Relaxed structures: Ga4AlP5

In Ga4AlP5, every P atom was replaced by N or As. Each began in the structure of Ga4AlP5, and the atoms and the lattice relaxed within its symmetry.

Ga4AlAs5 (Cm), relaxed in PBE (VASP):
{"group": "Cm", "cell": {"a": 13.479, "b": 4.067, "c": 9.953, "beta": 119.54}, "sites": [["Al", "2a", 0.3003, 0.5, 0.2004], ["As", "2a", 0.1006, 0.5, 0.1501], ["As", "2a", 0.1999, 0, 0.5499], ["As", "2a", 0.3001, 0.5, 0.9507], ["As", "2a", 0.3993, 0, 0.349], ["As", "2a", 0.5, 0.5, 0.7499], ["Ga", "2a", 0.0998, 0.5, 0.3999], ["Ga", "2a", 0.2002, 0, 0.8001], ["Ga", "2a", 0.4, 0, 0.5998], ["Ga", "2a", 0.5, 0.5, 0.0001]]}

Ga4AlAs5 (Cm), held on the lattice of Ga4AlP5, relaxed in PBE (VASP):
{"group": "Cm", "cell": {"a": 12.913, "b": 3.895, "c": 9.536, "beta": 119.52}, "sites": [["Al", "2a", 0.1998, 0, 0.7996], ["As", "2a", 0.1005, 0.5, 0.6505], ["As", "2a", 0.2001, 0, 0.0496], ["As", "2a", 0.3, 0.5, 0.4502], ["As", "2a", 0.3997, 0, 0.85], ["As", "2a", 0.4999, 0.5, 0.2498], ["Ga", "2a", 0.0002, 0, 0], ["Ga", "2a", 0.0998, 0.5, 0.3998], ["Ga", "2a", 0.2999, 0.5, 0.2002], ["Ga", "2a", 0.4002, 0, 0.6001]]}
